Relaxed structures: PbBr2

In a sheet of PbBr2, every Pb atom was replaced by Ca or Cd. Each began in the structure of PbBr2, and the atoms and the in-plane lattice relaxed within its symmetry.

A sheet of CaBr2, relaxed in PBE (Quantum ESPRESSO):
3
Lattice="4.285 0 0 -2.1425 3.7109 0 0 0 16.1951" pbc="T T F"
Br 2.142 1.237 6.538
Ca 0 0 8.098
Br 0 2.474 9.657

A sheet of CdBr2, relaxed in PBE (Quantum ESPRESSO):
3
Lattice="4.0684 0 0 -2.0342 3.5234 0 0 0 16.1394" pbc="T T F"
Br 2.034 1.174 6.501
Cd 0 0 8.07
Br 0 2.349 9.639

A sheet of CaBr2, held on the lattice of PbBr2, relaxed in PBE (Quantum ESPRESSO):
3
Lattice="4.4822 0 0 -2.2411 3.8817 0 0 0 16.3807" pbc="T T F"
Br 2.241 1.294 6.728
Ca 0 0 8.19
Br 0 2.588 9.653
